Relaxed structures: Sn9Si7

Biaxial strain was applied to Sn9Si7 in the (001) plane. Positive strain is tensile. The atoms and the rest of the lattice relaxed, so that the only stress is the imposed one.

Sn9Si7 (Cm), relaxed in PBEsol (VASP):
{"group": "Cm", "cell": {"a": 8.579, "b": 8.551, "c": 12.107, "beta": 90.21}, "sites": [["Si", "2a", 0.2472, 0, 0.8719], ["Si", "2a", 0.2643, 0, 0.3844], ["Si", "2a", 0.4878, 0, 0.5058], ["Si", "4b", 0.0026, 0.248, 0.1281], ["Si", "4b", 0.4975, 0.2355, 0.6162], ["Sn", "2a", 0.0097, 0, 0.504], ["Sn", "2a", 0.0111, 0, 0.0052], ["Sn", "2a", 0.234, 0.5, 0.3841], ["Sn", "2a", 0.252, 0.5, 0.8727], ["Sn", "2a", 0.4902, 0, 0.0048], ["Sn", "4b", 0.2482, 0.2403, 0.7388], ["Sn", "4b", 0.2535, 0.2399, 0.2505]]}

Sn9Si7 (Cm), +1.2% biaxial strain in the (001) plane, relaxed in PBEsol (VASP):
{"group": "Cm", "cell": {"a": 8.682, "b": 8.654, "c": 11.964, "beta": 90.22}, "sites": [["Si", "2a", 0.2472, 0, 0.8718], ["Si", "2a", 0.2645, 0, 0.3845], ["Si", "2a", 0.4881, 0, 0.506], ["Si", "4b", 0.0026, 0.2479, 0.1281], ["Si", "4b", 0.4974, 0.2355, 0.6161], ["Sn", "2a", 0.0098, 0, 0.5039], ["Sn", "2a", 0.0109, 0, 0.0052], ["Sn", "2a", 0.2341, 0.5, 0.3842], ["Sn", "2a", 0.2518, 0.5, 0.8725], ["Sn", "2a", 0.4903, 0, 0.0048], ["Sn", "4b", 0.2481, 0.2403, 0.7388], ["Sn", "4b", 0.2535, 0.24, 0.2507]]}

Sn9Si7 (Cm), +1.2% biaxial strain in the (001) plane, relaxed in r2SCAN (VASP):
{"group": "Cm", "cell": {"a": 8.72, "b": 8.697, "c": 12.037, "beta": 90.2}, "sites": [["Si", "2a", 0.2472, 0, 0.872], ["Si", "2a", 0.2649, 0, 0.3847], ["Si", "2a", 0.4883, 0, 0.5058], ["Si", "4b", 0.0022, 0.2479, 0.128], ["Si", "4b", 0.4977, 0.2351, 0.616], ["Sn", "2a", 0.0092, 0, 0.5036], ["Sn", "2a", 0.0101, 0, 0.005], ["Sn", "2a", 0.2345, 0.5, 0.3838], ["Sn", "2a", 0.2522, 0.5, 0.8723], ["Sn", "2a", 0.4911, 0, 0.0045], ["Sn", "4b", 0.2484, 0.2408, 0.7391], ["Sn", "4b", 0.253, 0.2403, 0.2509]]}

Sn9Si7 (Cm), +1.2% biaxial strain in the (001) plane, relaxed in LDA (CP2K):
{"group": "Cm", "cell": {"a": 8.554, "b": 8.537, "c": 11.808, "beta": 90.16}, "sites": [["Si", "2a", 0.2475, 0, 0.8724], ["Si", "2a", 0.2635, 0, 0.3839], ["Si", "2a", 0.4893, 0, 0.5054], ["Si", "4b", 0.0019, 0.2479, 0.1278], ["Si", "4b", 0.498, 0.2365, 0.6168], ["Sn", "2a", 0.0086, 0, 0.5036], ["Sn", "2a", 0.0094, 0, 0.0047], ["Sn", "2a", 0.2359, 0.5, 0.383], ["Sn", "2a", 0.2521, 0.5, 0.8724], ["Sn", "2a", 0.4917, 0, 0.0043], ["Sn", "4b", 0.2485, 0.2411, 0.7399], ["Sn", "4b", 0.2526, 0.2407, 0.2507]]}

Sn9Si7 (Cm), +2.4% biaxial strain in the (001) plane, relaxed in PBEsol (VASP):
{"group": "Cm", "cell": {"a": 8.785, "b": 8.756, "c": 11.829, "beta": 90.21}, "sites": [["Si", "2a", 0.2471, 0, 0.8717], ["Si", "2a", 0.2645, 0, 0.3845], ["Si", "2a", 0.4882, 0, 0.5059], ["Si", "4b", 0.0025, 0.2479, 0.1282], ["Si", "4b", 0.4975, 0.2354, 0.616], ["Sn", "2a", 0.0097, 0, 0.5039], ["Sn", "2a", 0.0107, 0, 0.0052], ["Sn", "2a", 0.2344, 0.5, 0.3843], ["Sn", "2a", 0.2519, 0.5, 0.8724], ["Sn", "2a", 0.4904, 0, 0.0047], ["Sn", "4b", 0.2481, 0.2404, 0.7386], ["Sn", "4b", 0.2534, 0.2401, 0.2508]]}

Sn9Si7 (Cm), +2.4% biaxial strain in the (001) plane, relaxed in r2SCAN (VASP):
{"group": "Cm", "cell": {"a": 8.823, "b": 8.8, "c": 11.906, "beta": 90.2}, "sites": [["Si", "2a", 0.2472, 0, 0.872], ["Si", "2a", 0.2648, 0, 0.3848], ["Si", "2a", 0.4883, 0, 0.5058], ["Si", "4b", 0.0021, 0.2479, 0.1281], ["Si", "4b", 0.4977, 0.235, 0.616], ["Sn", "2a", 0.0093, 0, 0.5037], ["Sn", "2a", 0.0101, 0, 0.0051], ["Sn", "2a", 0.2348, 0.5, 0.3838], ["Sn", "2a", 0.2521, 0.5, 0.8722], ["Sn", "2a", 0.4911, 0, 0.0045], ["Sn", "4b", 0.2483, 0.2407, 0.739], ["Sn", "4b", 0.253, 0.2402, 0.251]]}

Sn9Si7 (Cm), +2.4% biaxial strain in the (001) plane, relaxed in LDA (CP2K):
{"group": "Cm", "cell": {"a": 8.656, "b": 8.638, "c": 11.68, "beta": 90.16}, "sites": [["Si", "2a", 0.2474, 0, 0.8722], ["Si", "2a", 0.2634, 0, 0.3839], ["Si", "2a", 0.4893, 0, 0.5054], ["Si", "4b", 0.0019, 0.248, 0.1278], ["Si", "4b", 0.498, 0.2364, 0.6167], ["Sn", "2a", 0.0088, 0, 0.5037], ["Sn", "2a", 0.0094, 0, 0.0047], ["Sn", "2a", 0.2361, 0.5, 0.3832], ["Sn", "2a", 0.2521, 0.5, 0.8723], ["Sn", "2a", 0.4916, 0, 0.0043], ["Sn", "4b", 0.2485, 0.2411, 0.7397], ["Sn", "4b", 0.2525, 0.2408, 0.2508]]}

Sn9Si7 (Cm), +3.6% biaxial strain in the (001) plane, relaxed in PBEsol (VASP):
{"group": "Cm", "cell": {"a": 8.887, "b": 8.859, "c": 11.692, "beta": 90.2}, "sites": [["Si", "2a", 0.2472, 0, 0.8717], ["Si", "2a", 0.2645, 0, 0.3847], ["Si", "2a", 0.4883, 0, 0.5059], ["Si", "4b", 0.0023, 0.248, 0.1282], ["Si", "4b", 0.4976, 0.2353, 0.6159], ["Sn", "2a", 0.0096, 0, 0.504], ["Sn", "2a", 0.0106, 0, 0.0053], ["Sn", "2a", 0.2345, 0.5, 0.3845], ["Sn", "2a", 0.2521, 0.5, 0.8723], ["Sn", "2a", 0.4906, 0, 0.0047], ["Sn", "4b", 0.2482, 0.2405, 0.7384], ["Sn", "4b", 0.2532, 0.2402, 0.251]]}

Sn9Si7 (Cm), +3.6% biaxial strain in the (001) plane, relaxed in r2SCAN (VASP):
{"group": "Cm", "cell": {"a": 8.927, "b": 8.903, "c": 11.777, "beta": 90.2}, "sites": [["Si", "2a", 0.2471, 0, 0.8718], ["Si", "2a", 0.2648, 0, 0.3848], ["Si", "2a", 0.4884, 0, 0.5058], ["Si", "4b", 0.0021, 0.2479, 0.1282], ["Si", "4b", 0.4977, 0.2349, 0.6159], ["Sn", "2a", 0.0094, 0, 0.5037], ["Sn", "2a", 0.0101, 0, 0.0051], ["Sn", "2a", 0.235, 0.5, 0.3839], ["Sn", "2a", 0.2522, 0.5, 0.8722], ["Sn", "2a", 0.4911, 0, 0.0045], ["Sn", "4b", 0.2484, 0.2408, 0.7389], ["Sn", "4b", 0.2529, 0.2403, 0.2511]]}

Sn9Si7 (Cm), +3.6% biaxial strain in the (001) plane, relaxed in LDA (CP2K):
{"group": "Cm", "cell": {"a": 8.757, "b": 8.739, "c": 11.553, "beta": 90.16}, "sites": [["Si", "2a", 0.2474, 0, 0.8721], ["Si", "2a", 0.2635, 0, 0.3839], ["Si", "2a", 0.4893, 0, 0.5055], ["Si", "4b", 0.0018, 0.2479, 0.1279], ["Si", "4b", 0.498, 0.2363, 0.6166], ["Sn", "2a", 0.0088, 0, 0.5038], ["Sn", "2a", 0.0094, 0, 0.0047], ["Sn", "2a", 0.2362, 0.5, 0.3833], ["Sn", "2a", 0.2521, 0.5, 0.8723], ["Sn", "2a", 0.4916, 0, 0.0043], ["Sn", "4b", 0.2485, 0.2413, 0.7396], ["Sn", "4b", 0.2525, 0.2409, 0.251]]}

Sn9Si7 (Cm), +3.6% biaxial strain in the (001) plane, other dimensions held, relaxed in PBEsol (VASP):
{"group": "Cm", "cell": {"a": 8.887, "b": 8.859, "c": 12.107, "beta": 90.22}, "sites": [["Si", "2a", 0.2471, 0, 0.8719], ["Si", "2a", 0.2646, 0, 0.3843], ["Si", "2a", 0.4887, 0, 0.5056], ["Si", "4b", 0.0021, 0.2478, 0.1281], ["Si", "4b", 0.4976, 0.2354, 0.6162], ["Sn", "2a", 0.0096, 0, 0.5037], ["Sn", "2a", 0.0104, 0, 0.0051], ["Sn", "2a", 0.2347, 0.5, 0.3839], ["Sn", "2a", 0.2521, 0.5, 0.8724], ["Sn", "2a", 0.4908, 0, 0.0046], ["Sn", "4b", 0.2483, 0.2407, 0.739], ["Sn", "4b", 0.253, 0.2403, 0.2509]]}

Sn9Si7 (Cm), +3.6% biaxial strain in the (001) plane, other dimensions held, relaxed in r2SCAN (VASP):
{"group": "Cm", "cell": {"a": 8.927, "b": 8.903, "c": 12.164, "beta": 90.21}, "sites": [["Si", "2a", 0.247, 0, 0.872], ["Si", "2a", 0.2648, 0, 0.3845], ["Si", "2a", 0.4887, 0, 0.5055], ["Si", "4b", 0.0019, 0.2478, 0.128], ["Si", "4b", 0.4976, 0.235, 0.6163], ["Sn", "2a", 0.0093, 0, 0.5036], ["Sn", "2a", 0.0099, 0, 0.005], ["Sn", "2a", 0.2352, 0.5, 0.3835], ["Sn", "2a", 0.2522, 0.5, 0.8723], ["Sn", "2a", 0.4913, 0, 0.0044], ["Sn", "4b", 0.2484, 0.241, 0.7394], ["Sn", "4b", 0.2528, 0.2405, 0.251]]}

Sn9Si7 (Cm), +3.6% biaxial strain in the (001) plane, other dimensions held, relaxed in LDA (CP2K):
{"group": "Cm", "cell": {"a": 8.757, "b": 8.739, "c": 11.933, "beta": 90.17}, "sites": [["Si", "2a", 0.2473, 0, 0.8723], ["Si", "2a", 0.2635, 0, 0.3836], ["Si", "2a", 0.4896, 0, 0.5052], ["Si", "4b", 0.0017, 0.2478, 0.1278], ["Si", "4b", 0.498, 0.2364, 0.6169], ["Sn", "2a", 0.0087, 0, 0.5036], ["Sn", "2a", 0.0093, 0, 0.0046], ["Sn", "2a", 0.2363, 0.5, 0.3828], ["Sn", "2a", 0.2521, 0.5, 0.8724], ["Sn", "2a", 0.4918, 0, 0.0042], ["Sn", "4b", 0.2486, 0.2414, 0.74], ["Sn", "4b", 0.2524, 0.241, 0.2508]]}
